Relaxed structures: LaS

Hydrostatic pressure was applied to LaS. The atoms and the lattice relaxed at each pressure.

LaS (Fm-3m), relaxed in PBE+D3 (VASP):
{"group": "Fm-3m", "cell": {"a": 5.827}, "sites": [["La", "4a", 0, 0, 0], ["S", "4b", 0, 0, 0.5]]}

LaS (Fm-3m), relaxed in PBE (SIESTA):
{"group": "Fm-3m", "cell": {"a": 5.906}, "sites": [["La", "4a", 0, 0, 0], ["S", "4b", 0, 0, 0.5]]}

LaS (Fm-3m), at 0.5 GPa, relaxed in PBE+D3 (VASP):
{"group": "Fm-3m", "cell": {"a": 5.816}, "sites": [["La", "4a", 0, 0, 0], ["S", "4b", 0, 0, 0.5]]}

LaS (Fm-3m), at 0.5 GPa, relaxed in r2SCAN (our DFT code):
{"group": "Fm-3m", "cell": {"a": 5.877}, "sites": [["La", "4a", 0, 0, 0], ["S", "4b", 0, 0, 0.5]]}

LaS (Fm-3m), at 1 GPa, relaxed in PBE+D3 (VASP):
{"group": "Fm-3m", "cell": {"a": 5.805}, "sites": [["La", "4a", 0, 0, 0], ["S", "4b", 0, 0, 0.5]]}

LaS (Fm-3m), at 1 GPa, relaxed in r2SCAN (our DFT code):
{"group": "Fm-3m", "cell": {"a": 5.866}, "sites": [["La", "4a", 0, 0, 0], ["S", "4b", 0, 0, 0.5]]}

LaS (Fm-3m), at 1.5 GPa, relaxed in PBE+D3 (VASP):
{"group": "Fm-3m", "cell": {"a": 5.794}, "sites": [["La", "4a", 0, 0, 0], ["S", "4b", 0, 0, 0.5]]}

LaS (Fm-3m), at 1.5 GPa, relaxed in r2SCAN (our DFT code):
{"group": "Fm-3m", "cell": {"a": 5.855}, "sites": [["La", "4a", 0, 0, 0], ["S", "4b", 0, 0, 0.5]]}

LaS (Fm-3m), at 2 GPa, relaxed in PBEsol (our DFT code):
{"group": "Fm-3m", "cell": {"a": 5.764}, "sites": [["La", "4a", 0, 0, 0], ["S", "4b", 0, 0, 0.5]]}

LaS (Fm-3m), at 2 GPa, relaxed in PBE+D3 (VASP):
{"group": "Fm-3m", "cell": {"a": 5.783}, "sites": [["La", "4a", 0, 0, 0], ["S", "4b", 0, 0, 0.5]]}

LaS (Fm-3m), at 2 GPa, relaxed in r2SCAN (our DFT code):
{"group": "Fm-3m", "cell": {"a": 5.844}, "sites": [["La", "4a", 0, 0, 0], ["S", "4b", 0, 0, 0.5]]}

LaS (Fm-3m), at 2 GPa, relaxed in PBE (SIESTA):
{"group": "Fm-3m", "cell": {"a": 5.859}, "sites": [["La", "4a", 0, 0, 0], ["S", "4b", 0, 0, 0.5]]}
